Relaxed structures: ZnSnPSb

In ZnSnPSb, one P atom in 8 was replaced by C, O or Se. All runs used one cell of 32 atoms, in which the atoms and the lattice relaxed.

ZnSnPSb (I212121), relaxed in optPBE-vdW (VASP):
{"group": "I2_12_12_1", "cell": {"a": 6.045, "b": 6.082, "c": 12.242}, "sites": [["P", "4b", 0.25, 0.4876, 0.5], ["Sb", "4a", 0.2101, 0, 0.75], ["Sn", "4c", 0, 0.25, 0.118], ["Zn", "4c", 0, 0.25, 0.6035]]}

ZnSnPSb (I212121), relaxed in r2SCAN+D3(BJ) (our DFT code):
{"group": "I2_12_12_1", "cell": {"a": 5.925, "b": 5.959, "c": 11.956}, "sites": [["P", "4b", 0.25, 0.4867, 0.5], ["Sb", "4a", 0.2117, 0, 0.75], ["Sn", "4c", 0, 0.25, 0.1175], ["Zn", "4c", 0, 0.25, 0.6044]]}

ZnSnPSb (I212121), relaxed in HSE06 (our DFT code):
{"group": "I2_12_12_1", "cell": {"a": 5.96, "b": 6.004, "c": 12.058}, "sites": [["P", "4b", 0.25, 0.4913, 0.5], ["Sb", "4a", 0.2157, 0, 0.75], ["Sn", "4c", 0, 0.25, 0.1172], ["Zn", "4c", 0, 0.25, 0.605]]}

C substituting for P in ZnSnPSb (I212121), 1 in 8, relaxed in r2SCAN (our DFT code):
32
Lattice="5.8687 -5.8964 -0.0075 5.8687 5.8964 -0.0075 5.8535 0 12.0318" pbc="T T T"
P 1.467 -0.104 -0.002
P 7.336 -0.113 -0.009
P 4.407 3.027 0.054
Zn 5.865 -1.503 1.248
Zn 5.891 4.434 1.319
Sn 2.92 1.442 1.448
Sn 8.815 1.458 1.385
Sb 7.057 -2.989 3.046
Sb 4.632 -0.048 3.044
Sb 10.542 0.07 3.063
Sb 7.179 2.955 3.052
Sn 8.788 -1.458 4.596
Zn 5.902 1.452 4.776
Sn 8.96 4.268 4.769
Zn 11.484 1.703 4.959
P 13.171 0.072 5.949
P 10.263 -3.042 6.006
C 10.263 2.974 6.006
P 7.354 0.072 6.064
Zn 9.041 1.703 7.054
Zn 8.754 -4.445 7.245
Sn 5.697 -1.628 7.251
Sn 11.737 -1.458 7.417
Sb 9.983 0.07 8.95
Sb 7.478 -2.941 8.969
Sb 15.893 -0.048 8.969
Sb 7.599 2.908 8.974
Sn 11.737 -4.455 10.572
Sn 11.71 1.458 10.628
Zn 8.766 -1.462 10.702
Zn 14.66 -1.503 10.765
P 10.249 -2.869 11.967

C substituting for P in ZnSnPSb (I212121), 1 in 8, relaxed in PBEsol (our DFT code):
32
Lattice="5.8185 -5.8582 -0.0117 5.8185 5.8582 -0.0117 5.7948 0 11.998" pbc="T T T"
P 1.455 -0.108 -0.003
P 7.273 -0.121 -0.015
P 4.375 3.015 0.053
Zn 5.817 -1.502 1.221
Zn 5.844 4.405 1.299
Sn 8.744 1.444 1.383
Sn 2.9 1.432 1.452
Sb 6.97 -2.972 3.036
Sb 4.63 -0.053 3.034
Sb 7.097 2.934 3.04
Sb 10.484 0.069 3.055
Sn 8.71 -1.445 4.577
Sn 8.882 4.247 4.74
Zn 5.856 1.444 4.779
Zn 11.381 1.694 4.962
P 13.044 0.084 5.907
P 10.17 -3.034 5.984
C 10.17 2.961 5.984
P 7.297 0.084 6.062
Zn 8.96 1.694 7.007
Zn 8.667 -4.414 7.202
Sn 5.641 -1.611 7.241
Sn 11.631 -1.445 7.392
Sb 7.426 -2.924 8.94
Sb 15.711 -0.053 8.935
Sb 9.857 0.069 8.914
Sb 7.553 2.886 8.944
Sn 11.622 -4.426 10.529
Sn 11.597 1.444 10.585
Zn 8.679 -1.453 10.681
Zn 14.524 -1.502 10.747
P 10.148 -2.843 11.928

C substituting for P in ZnSnPSb (I212121), 1 in 8, relaxed in optPBE-vdW (VASP):
32
Lattice="5.9437 -5.9812 -0.0126 5.9437 5.9812 -0.0126 5.9182 0 12.2805" pbc="T T T"
P 1.486 -0.103 -0.003
P 7.43 -0.11 -0.016
P 4.466 3.065 0.045
Zn 5.945 -1.528 1.255
Zn 5.966 4.494 1.325
Sn 8.928 1.476 1.418
Sn 2.964 1.46 1.478
Sb 7.144 -3.031 3.103
Sb 4.709 -0.054 3.107
Sb 10.694 0.067 3.12
Sb 7.255 2.995 3.11
Sn 8.899 -1.473 4.686
Zn 5.98 1.471 4.89
Sn 9.071 4.333 4.853
Zn 11.618 1.74 5.061
P 10.389 -3.083 6.125
P 13.327 0.074 6.051
C 10.389 3.023 6.125
P 7.45 0.074 6.198
Zn 9.159 1.74 7.188
Zn 8.854 -4.51 7.371
Sn 5.763 -1.648 7.408
Sn 11.879 -1.473 7.563
Sb 16.068 -0.054 9.142
Sb 10.084 0.067 9.129
Sb 7.578 -2.986 9.152
Sb 7.69 2.95 9.159
Sn 11.87 -4.521 10.783
Sn 11.849 1.476 10.831
Zn 8.867 -1.487 10.937
Zn 14.832 -1.528 10.994
P 10.368 -2.917 12.217

C substituting for P in ZnSnPSb (I212121), 1 in 8, relaxed in r2SCAN+D3(BJ) (our DFT code):
32
Lattice="5.8343 -5.8601 -0.0076 5.8343 5.8601 -0.0076 5.8189 0 11.9795" pbc="T T T"
P 1.459 -0.105 -0.002
P 7.293 -0.116 -0.01
P 4.383 3.011 0.052
Zn 5.83 -1.495 1.242
Zn 5.855 4.407 1.311
Sn 2.904 1.434 1.441
Sn 8.761 1.449 1.38
Sb 7.015 -2.97 3.034
Sb 4.609 -0.047 3.031
Sb 10.482 0.069 3.05
Sb 7.132 2.938 3.039
Sn 8.736 -1.449 4.579
Sn 8.906 4.243 4.746
Zn 5.87 1.443 4.758
Zn 11.42 1.688 4.94
P 13.092 0.075 5.916
P 10.202 -3.027 5.98
P 7.313 0.075 6.045
C 10.202 2.956 5.98
Zn 8.984 1.688 7.02
Zn 8.701 -4.417 7.21
Sn 5.664 -1.617 7.222
Sn 11.668 -1.449 7.382
Sb 7.439 -2.922 8.929
Sb 15.796 -0.047 8.929
Sb 9.923 0.069 8.911
Sb 7.555 2.89 8.934
Sn 11.666 -4.426 10.527
Sn 11.643 1.449 10.581
Zn 8.715 -1.453 10.657
Zn 14.574 -1.495 10.719
P 10.187 -2.849 11.916

O substituting for P in ZnSnPSb (I212121), 1 in 8, relaxed in r2SCAN (our DFT code):
32
Lattice="5.9404 -5.9575 0.0125 5.9404 5.9575 0.0125 5.9666 0 11.8584" pbc="T T T"
P 1.485 -0.09 0.003
P 7.425 -0.102 0.016
P 4.444 3.043 0.108
Zn 5.923 -1.524 1.231
Zn 5.95 4.512 1.31
Sn 8.918 1.496 1.376
Sn 2.927 1.438 1.492
Sb 4.668 -0.09 3.039
Sb 10.646 0.099 3.043
Sb 7.244 2.984 3.009
Sb 7.148 -2.967 3.053
Sn 8.941 -1.479 4.543
Zn 5.965 1.459 4.691
Sn 8.981 4.333 4.741
Zn 11.715 1.653 4.902
P 10.409 -3.073 5.945
P 7.487 0.095 5.941
P 13.331 0.095 5.949
O 10.409 2.951 5.945
Zn 9.103 1.653 6.988
Sn 5.896 -1.625 7.137
Zn 8.912 -4.498 7.186
Sn 11.876 -1.479 7.347
Sb 10.172 0.099 8.847
Sb 7.729 2.99 8.824
Sb 7.633 -2.973 8.869
Sb 16.15 -0.09 8.851
Sn 11.95 -4.52 10.385
Sn 11.9 1.496 10.514
Zn 8.928 -1.445 10.567
Zn 14.894 -1.524 10.659
P 10.434 -2.915 11.77

O substituting for P in ZnSnPSb (I212121), 1 in 8, relaxed in PBEsol (our DFT code):
32
Lattice="5.9001 -5.9247 0.0121 5.9001 5.9247 0.0121 5.9254 0 11.7979" pbc="T T T"
P 1.475 -0.098 0.003
P 7.375 -0.116 0.015
P 4.413 3.028 0.113
Zn 5.881 -1.523 1.206
Zn 5.902 4.491 1.285
Sn 8.856 1.486 1.374
Sn 2.906 1.426 1.499
Sb 7.076 -2.948 3.043
Sb 4.658 -0.103 3.029
Sb 10.612 0.115 3.028
Sb 7.16 2.965 2.988
Sn 8.892 -1.465 4.507
Zn 5.925 1.444 4.686
Sn 8.901 4.308 4.711
Zn 11.634 1.658 4.907
P 10.338 -3.067 5.914
P 7.449 0.106 5.917
P 13.227 0.106 5.912
O 10.338 2.93 5.914
Zn 9.042 1.658 6.922
Zn 8.85 -4.48 7.13
Sn 5.875 -1.616 7.105
Sn 11.784 -1.465 7.321
Sb 7.616 -2.96 8.828
Sb 16.018 -0.103 8.799
Sb 10.063 0.115 8.8
Sb 7.7 2.976 8.773
Sn 11.869 -4.499 10.317
Zn 8.874 -1.434 10.531
Sn 11.82 1.486 10.454
Zn 14.795 -1.523 10.622
P 10.362 -2.897 11.703

O substituting for P in ZnSnPSb (I212121), 1 in 8, relaxed in optPBE-vdW (VASP):
32
Lattice="6.0223 -6.0519 0.0141 6.0223 6.0519 0.0141 6.0516 0 12.0873" pbc="T T T"
P 1.506 -0.085 0.004
P 7.528 -0.102 0.018
P 4.504 3.081 0.105
Zn 6.004 -1.549 1.24
Zn 6.022 4.586 1.311
Sn 9.036 1.517 1.416
Sn 2.968 1.461 1.532
Sb 7.234 -3.009 3.115
Sb 4.75 -0.092 3.098
Sb 10.811 0.103 3.099
Sb 7.316 3.032 3.058
Sn 9.07 -1.499 4.623
Zn 6.053 1.48 4.801
Sn 9.093 4.402 4.811
Zn 11.872 1.685 5.009
P 10.554 -3.118 6.061
P 7.6 0.093 6.063
P 13.507 0.093 6.06
O 10.554 2.984 6.061
Zn 9.236 1.685 7.114
Zn 9.032 -4.572 7.308
Sn 5.992 -1.65 7.297
Sn 12.037 -1.499 7.499
Sb 16.358 -0.092 9.025
Sb 10.296 0.103 9.024
Sb 7.851 3.043 8.993
Sb 7.769 -3.02 9.05
Sn 12.117 -4.591 10.576
Sn 12.071 1.517 10.707
Zn 9.063 -1.466 10.797
Zn 15.104 -1.549 10.882
P 10.581 -2.971 12.003

O substituting for P in ZnSnPSb (I212121), 1 in 8, relaxed in r2SCAN+D3(BJ) (our DFT code):
32
Lattice="5.9101 -5.9252 0.0132 5.9101 5.9252 0.0132 5.9377 0 11.7883" pbc="T T T"
P 1.478 -0.092 0.003
P 7.388 -0.105 0.016
P 4.42 3.026 0.113
Zn 5.892 -1.518 1.22
Zn 5.917 4.489 1.301
Sn 8.873 1.488 1.367
Sn 2.91 1.429 1.488
Sb 7.107 -2.95 3.038
Sb 4.646 -0.094 3.022
Sb 10.599 0.105 3.027
Sb 7.202 2.968 2.99
Sn 8.899 -1.47 4.514
Zn 5.935 1.449 4.667
Sn 8.931 4.308 4.715
Zn 11.657 1.646 4.884
P 10.357 -3.059 5.911
P 7.452 0.097 5.909
P 13.261 0.097 5.912
O 10.357 2.938 5.911
Zn 9.056 1.646 6.938
Zn 8.868 -4.476 7.142
Sn 5.872 -1.618 7.093
Sn 11.814 -1.47 7.308
Sb 7.601 -2.957 8.818
Sb 16.067 -0.094 8.799
Sb 10.114 0.105 8.794
Sb 7.696 2.975 8.77
Sn 11.893 -4.497 10.32
Zn 8.886 -1.436 10.507
Sn 11.84 1.488 10.454
Zn 14.821 -1.518 10.602
P 10.383 -2.899 11.696

O substituting for P in ZnSnPSb (I212121), 1 in 8, relaxed in HSE06 (our DFT code):
32
Lattice="5.9363 -5.975 0.0095 5.9363 5.975 0.0095 5.9564 0 11.8898" pbc="T T T"
P 1.484 -0.065 0.002
P 7.42 -0.074 0.012
P 4.444 3.025 0.11
Zn 5.922 -1.535 1.228
Zn 5.955 4.522 1.321
Sn 8.919 1.498 1.376
Sn 2.931 1.438 1.494
Sb 4.66 -0.093 3.041
Sb 7.26 2.982 3.017
Sb 7.163 -2.981 3.052
Sb 10.624 0.097 3.054
Sn 8.93 -1.484 4.552
Zn 5.957 1.464 4.703
Sn 8.978 4.352 4.736
Zn 11.707 1.668 4.905
P 10.399 -3.054 5.957
P 7.471 0.061 5.957
P 13.326 0.061 5.956
O 10.399 3.038 5.957
Zn 9.091 1.668 7.008
Zn 8.904 -4.511 7.201
Sn 5.882 -1.623 7.168
Sn 11.867 -1.484 7.362
Sb 7.601 -2.993 8.887
Sb 16.138 -0.093 8.873
Sb 10.173 0.097 8.86
Sb 7.698 2.994 8.852
Sn 11.93 -4.537 10.41
Sn 11.879 1.498 10.537
Zn 8.906 -1.453 10.583
Zn 14.875 -1.535 10.685
P 10.417 -2.95 11.794

Se substituting for P in ZnSnPSb (I212121), 1 in 8, relaxed in r2SCAN (our DFT code):
32
Lattice="6.0142 -6.0326 0.0131 6.0142 6.0326 0.0131 6.0412 0 12.0405" pbc="T T T"
P 4.524 -2.926 0.028
P 1.504 -0.071 0.003
P 7.518 -0.073 0.016
Zn 5.999 4.532 1.231
Zn 6.015 -1.496 1.274
Sn 3.004 1.519 1.41
Sn 9.02 1.521 1.421
Sb 7.304 -2.995 3.023
Sb 4.711 -0.005 3.016
Sb 10.733 -0.016 2.996
Sb 7.246 3.004 2.978
Sn 9.047 -1.52 4.623
Sn 8.899 4.588 4.565
Zn 12.127 1.399 4.688
Zn 5.998 1.505 4.751
P 10.538 -3.101 6.037
P 7.551 0.106 5.988
Se 10.538 2.911 6.037
P 13.526 0.106 6.085
Zn 9.064 -4.527 7.309
Zn 8.95 1.399 7.385
Sn 12.029 -1.52 7.45
Sn 6.163 -1.445 7.495
Sb 7.759 3.038 9.037
Sb 7.816 -3.029 9.082
Sb 10.343 -0.016 9.077
Sb 16.365 -0.005 9.057
Sn 12.059 -4.513 10.651
Sn 12.057 1.521 10.653
Zn 9.064 -1.501 10.83
Zn 15.062 -1.496 10.799
P 10.538 3.106 12.033

Se substituting for P in ZnSnPSb (I212121), 1 in 8, relaxed in PBEsol (our DFT code):
32
Lattice="5.973 -6.0016 0.0123 5.973 6.0016 0.0123 5.9984 0 11.977" pbc="T T T"
P 4.493 -2.905 0.023
P 1.493 -0.079 0.003
P 7.466 -0.079 0.015
Zn 5.973 -1.487 1.246
Zn 5.957 4.511 1.21
Sn 2.98 1.511 1.411
Sn 8.957 1.515 1.419
Sb 7.225 -2.976 3.005
Sb 4.704 -0.007 2.997
Sb 10.682 -0.017 2.98
Sb 7.165 2.983 2.963
Sn 8.834 4.565 4.526
Sn 8.984 -1.515 4.592
Zn 12.037 1.4 4.68
Zn 5.954 1.491 4.744
P 10.466 -3.096 6.004
P 7.495 0.111 5.954
Se 10.466 2.899 6.004
P 13.436 0.111 6.054
Zn 9.004 -4.511 7.251
Zn 8.894 1.4 7.328
Sn 11.947 -1.515 7.416
Sn 6.124 -1.437 7.47
Sb 7.793 -3.019 9.033
Sb 10.249 -0.017 9.028
Sb 16.227 -0.007 9.011
Sb 7.733 3.026 8.991
Sn 11.978 -4.49 10.584
Sn 11.974 1.515 10.589
Zn 9.001 -1.491 10.786
Zn 14.958 -1.487 10.762
P 10.465 3.097 11.973

Se substituting for P in ZnSnPSb (I212121), 1 in 8, relaxed in optPBE-vdW (VASP):
32
Lattice="6.0975 -6.1326 0.01 6.0975 6.1326 0.01 6.1181 0 12.2568" pbc="T T T"
P 4.581 -2.98 0.021
P 1.524 -0.067 0.003
P 7.622 -0.069 0.013
Zn 6.084 4.611 1.241
Zn 6.093 -1.52 1.269
Sn 3.043 1.548 1.442
Sn 9.143 1.547 1.452
Sb 10.888 -0.021 3.047
Sb 7.33 3.049 3.034
Sb 7.384 -3.042 3.068
Sb 4.802 0.004 3.059
Sn 9.031 4.67 4.616
Sn 9.165 -1.55 4.695
Zn 12.305 1.414 4.771
Zn 6.078 1.53 4.855
P 10.681 -3.151 6.141
P 7.638 0.091 6.095
Se 10.681 2.981 6.141
P 13.723 0.091 6.187
Zn 9.186 -4.602 7.417
Zn 9.057 1.414 7.51
Sn 12.197 -1.55 7.587
Sn 6.233 -1.463 7.656
Sb 7.934 -3.083 9.238
Sb 10.474 -0.021 9.234
Sb 16.56 0.004 9.223
Sb 7.881 3.091 9.204
Sn 12.221 -4.585 10.83
Sn 12.219 1.547 10.83
Zn 9.18 -1.521 11.031
Zn 15.269 -1.52 11.012
P 10.683 3.153 12.251

Se substituting for P in ZnSnPSb (I212121), 1 in 8, relaxed in r2SCAN+D3(BJ) (our DFT code):
32
Lattice="5.9817 -5.9998 0.0145 5.9817 5.9998 0.0145 6.0114 0 11.9682" pbc="T T T"
P 4.501 -2.91 0.029
P 1.495 -0.07 0.004
P 7.477 -0.073 0.018
Zn 5.966 4.507 1.219
Zn 5.983 -1.487 1.265
Sn 2.988 1.51 1.405
Sn 8.971 1.514 1.416
Sb 7.26 -2.976 3.007
Sb 4.688 -0.009 3.001
Sb 10.681 -0.015 2.979
Sb 7.199 2.987 2.96
Sn 8.847 4.559 4.542
Sn 9.001 -1.511 4.595
Zn 12.06 1.394 4.667
Zn 5.965 1.495 4.726
P 10.483 -3.085 6.002
P 7.513 0.109 5.95
Se 10.483 2.891 6.002
P 13.452 0.109 6.054
Zn 9.019 -4.505 7.264
Zn 8.905 1.394 7.338
Sn 11.965 -1.511 7.409
Sn 6.137 -1.441 7.448
Sb 7.785 -3.013 9.03
Sb 10.284 -0.015 9.026
Sb 16.278 -0.009 9.003
Sb 7.724 3.023 8.983
Sn 11.996 -4.489 10.585
Sn 11.994 1.514 10.589
Zn 14.982 -1.487 10.739
Zn 9.018 -1.492 10.771
P 10.483 3.09 11.961

Se substituting for P in ZnSnPSb (I212121), 1 in 8, relaxed in HSE06 (our DFT code):
32
Lattice="6.0133 -6.0386 0.0197 6.0133 6.0386 0.0197 6.0533 0 12.1008" pbc="T T T"
P 4.529 -2.956 0.043
P 1.503 -0.037 0.005
P 7.517 -0.046 0.025
Zn 5.992 4.536 1.234
Zn 6.017 -1.495 1.303
Sn 3.003 1.526 1.418
Sn 9.017 1.521 1.438
Sb 4.683 -0.002 3.037
Sb 10.717 -0.016 3.019
Sb 7.246 3.003 2.987
Sb 7.322 -2.999 3.053
Sn 8.885 4.582 4.587
Sn 9.054 -1.523 4.653
Zn 12.114 1.403 4.729
Zn 6.002 1.5 4.778
P 7.566 0.079 6.026
P 10.543 -3.076 6.075
P 13.521 0.079 6.124
Se 10.543 2.956 6.075
Zn 9.071 -4.539 7.352
Zn 8.972 1.403 7.421
Sn 6.189 -1.456 7.543
Sn 12.032 -1.523 7.497
Sb 7.827 -3.035 9.143
Sb 10.369 -0.016 9.131
Sb 16.403 -0.002 9.113
Sb 7.751 3.039 9.077
Sn 12.07 -4.513 10.712
Sn 12.069 1.521 10.712
Zn 15.069 -1.495 10.847
Zn 9.081 -1.502 10.897
P 10.545 3.083 12.087
